Relaxed structures: MoCuAl2

One point defect at a time was put into MoCuAl2: Cu vacancy; Mo-on-Cu antisite; Mo vacancy. The perfect cell has 32 atoms. Its lattice was held, and the atoms relaxed.

MoCuAl2 (P4/mmm), spin-polarized, relaxed in r2SCAN:
{"group": "P4/mmm", "cell": {"a": 3.996, "c": 3.497}, "sites": [["Al", "2e", 0, 0.5, 0.5], ["Cu", "1c", 0.5, 0.5, 0], ["Mo", "1a", 0, 0, 0]]}

MoCuAl2 (P4/mmm), spin-polarized, relaxed in PBEsol:
{"group": "P4/mmm", "cell": {"a": 3.973, "c": 3.495}, "sites": [["Al", "2e", 0, 0.5, 0.5], ["Cu", "1c", 0.5, 0.5, 0], ["Mo", "1a", 0, 0, 0]]}

A neutral Cu vacancy in MoCuAl2 (P4/mmm), 32-atom cell, spin-polarized, relaxed in r2SCAN:
{"group": "I4/mmm", "cell": {"a": 7.992, "c": 13.986}, "sites": [["Al", "16n", 0, 0.25, 0.1248], ["Al", "16n", 0, 0.2506, 0.375], ["Cu", "2a", 0, 0, 0], ["Cu", "4c", 0, 0.5, 0], ["Cu", "4d", 0, 0.5, 0.25], ["Cu", "4e", 0, 0, 0.2492], ["Mo", "8f", 0.25, 0.25, 0.25], ["Mo", "8h", 0.2483, 0.2483, 0.5]]}

A neutral Cu vacancy in MoCuAl2 (P4/mmm), 32-atom cell, spin-polarized, relaxed in PBEsol:
{"group": "I4/mmm", "cell": {"a": 7.946, "c": 13.98}, "sites": [["Al", "16n", 0, 0.2496, 0.1265], ["Al", "16n", 0, 0.2498, 0.3772], ["Cu", "2b", 0, 0, 0.5], ["Cu", "4c", 0, 0.5, 0], ["Cu", "4d", 0, 0.5, 0.25], ["Cu", "4e", 0, 0, 0.2535], ["Mo", "8f", 0.25, 0.25, 0.25], ["Mo", "8h", 0.2435, 0.2435, 0]]}

A neutral Mo-on-Cu antisite in MoCuAl2 (P4/mmm), 32-atom cell, spin-polarized, relaxed in r2SCAN:
{"group": "I4/mmm", "cell": {"a": 7.992, "c": 13.986}, "sites": [["Al", "16n", 0, 0.2492, 0.128], ["Al", "16n", 0, 0.2513, 0.3739], ["Cu", "2a", 0, 0, 0], ["Cu", "4c", 0, 0.5, 0], ["Cu", "4d", 0, 0.5, 0.25], ["Cu", "4e", 0, 0, 0.2563], ["Mo", "2b", 0, 0, 0.5], ["Mo", "8f", 0.25, 0.25, 0.25], ["Mo", "8h", 0.245, 0.245, 0]]}

A neutral Mo-on-Cu antisite in MoCuAl2 (P4/mmm), 32-atom cell, spin-polarized, relaxed in PBEsol:
{"group": "I4/mmm", "cell": {"a": 7.946, "c": 13.98}, "sites": [["Al", "16n", 0, 0.2491, 0.3725], ["Al", "16n", 0, 0.2513, 0.1253], ["Cu", "2b", 0, 0, 0.5], ["Cu", "4c", 0, 0.5, 0], ["Cu", "4d", 0, 0.5, 0.25], ["Cu", "4e", 0, 0, 0.2433], ["Mo", "2a", 0, 0, 0], ["Mo", "8f", 0.25, 0.25, 0.25], ["Mo", "8h", 0.2449, 0.2449, 0.5]]}

A neutral Mo vacancy in MoCuAl2 (P4/mmm), 32-atom cell, spin-polarized, relaxed in r2SCAN:
{"group": "I4/mmm", "cell": {"a": 7.992, "c": 13.986}, "sites": [["Al", "16n", 0, 0.2468, 0.1205], ["Al", "16n", 0, 0.2517, 0.374], ["Cu", "8f", 0.25, 0.25, 0.25], ["Cu", "8h", 0.2469, 0.2469, 0.5], ["Mo", "2b", 0, 0, 0.5], ["Mo", "4c", 0, 0.5, 0], ["Mo", "4d", 0, 0.5, 0.25], ["Mo", "4e", 0, 0, 0.2492]]}

A neutral Mo vacancy in MoCuAl2 (P4/mmm), 32-atom cell, spin-polarized, relaxed in PBEsol:
{"group": "I4/mmm", "cell": {"a": 7.946, "c": 13.98}, "sites": [["Al", "16n", 0, 0.2456, 0.1195], ["Al", "16n", 0, 0.2518, 0.3747], ["Cu", "8f", 0.25, 0.25, 0.25], ["Cu", "8h", 0.2473, 0.2473, 0.5], ["Mo", "2b", 0, 0, 0.5], ["Mo", "4c", 0, 0.5, 0], ["Mo", "4d", 0, 0.5, 0.25], ["Mo", "4e", 0, 0, 0.2501]]}
